Computed properties of CaMoO3 (I4/mcm)

This crystal was modelled from SrMoO3 (C2/m) by replacing Sr by Ca.

Method
VASP relaxed the cell in PBEsol, with PBE PAW potentials (O, Ca_sv, Mo_sv), a 520 eV cutoff, Gaussian smearing of 0.1 eV. That geometry also served for the hybrid HSE06 (VASP). A copy was also relaxed with the machine-learned potential PET-MAD-S 1.6.

Computing times, on virtual CPUs of a shared Intel Xeon server
Method | k-points | One run
PBEsol (VASP) | 8×8×8 | not given
r2SCAN (VASP) | 8×8×8 | not given
HSE06 (VASP) | 8×8×8 | not given
PET-MAD-S 1.6 | n/a | under 1 s on 1 CPU
PBEsol+DMFT (w2dynamics) | 8×8×8 | 9.8 min on 8 CPUs
One run is the wall time to compute the 10-atom cell from scratch, at fixed geometry with those k-points, plus any analysis of its bands, orbitals and charges, which differs between methods. HSE06 (VASP) takes its exact exchange from every second k-point along each axis. DMFT's k-points and times are for primitive cells, which can have fewer atoms, and one run covers its bands and all the iterations of its loop.

A machine-learned potential finds that this structure, once disturbed, distorts and gains at least 33 meV per atom. Optical values are for the mean permittivity over polarisations, from direct transitions, broadened by 0.1 eV or more, and lack excitons, local fields and phonons. They have a k-mesh of their own (12×12×12), which can leave them a few per cent off. Free electrons have Gaussian fillings of 0.2 eV here, and an assumed damping of 0.1 eV. In tests on known metals, the reflectance of orange or red light was typically 5 points off, but up to 30 in coloured ones such as copper and gold. A good reflector's index mostly follows from the damping, and can be several times off. In tests on known crystals, the index and extinction at 193 nm were typically 0.1 off, and at times 0.6. HSE06 tends to make a metal's bands too wide and its moments too large, so a GGA is often nearer to measurement. The density of states is a broadened average over interpolated bands, and can be 20% or more from the value at the Fermi level itself.

Structure
The crystal is tetragonal (I4/mcm). Its primitive cell in POSCAR format:
CaMoO3
1.0
3.9411 -3.8559 -0.0155
3.9411 3.8559 -0.0155
-3.9259 0 3.8713
O Ca Mo
6 2 2
Direct
0.75 0.25 0
0.25 0.75 0
0.8072 0.1928 0.5
0.1928 0.8072 0.5
0.3072 0.3072 0.1144
0.6928 0.6928 0.8856
0.25 0.25 0.5
0.75 0.75 0.5
0 0.5 0
0.5 0 0

Properties
Formation energy (eV/atom): PBEsol gives −2.474
Volume per atom (Å³): PBEsol gives 11.72, PET-MAD-S 1.6 gives 11.83
Reflectance at 589 nm (%): PBEsol gives 60.5
Refractive index at 589 nm: PBEsol gives 0.33
Extinction coefficient at 193 nm: PBEsol gives 0.44
Density of states within 0.4 eV of E_F (states/eV per atom): PBEsol gives 0.46, HSE06 gives 0.33

It has no band gap in PBEsol, and the states at the Fermi level are mainly Mo d and O p. It has none in HSE06 either. VdW-DF2 in the program VASP disagrees on the reflectance at 589 nm, giving 12.7%. Dynamical mean-field theory (PBEsol+DMFT in w2dynamics; U = 3.7 eV and J = 0.53 eV on Mo d; a static U of 8 eV on O p) describes the paramagnet at 600 K. Such results depend on U and J, and some true Mott insulators stay metals. The paramagnet is a Fermi liquid. It has a mass enhancement of 1.6 and no large unscreened d moment.

Stability
At 0 K, PET-MAD-S 1.6 finds it unstable, with imaginary vibration at the zone centre (down to 124i cm⁻¹).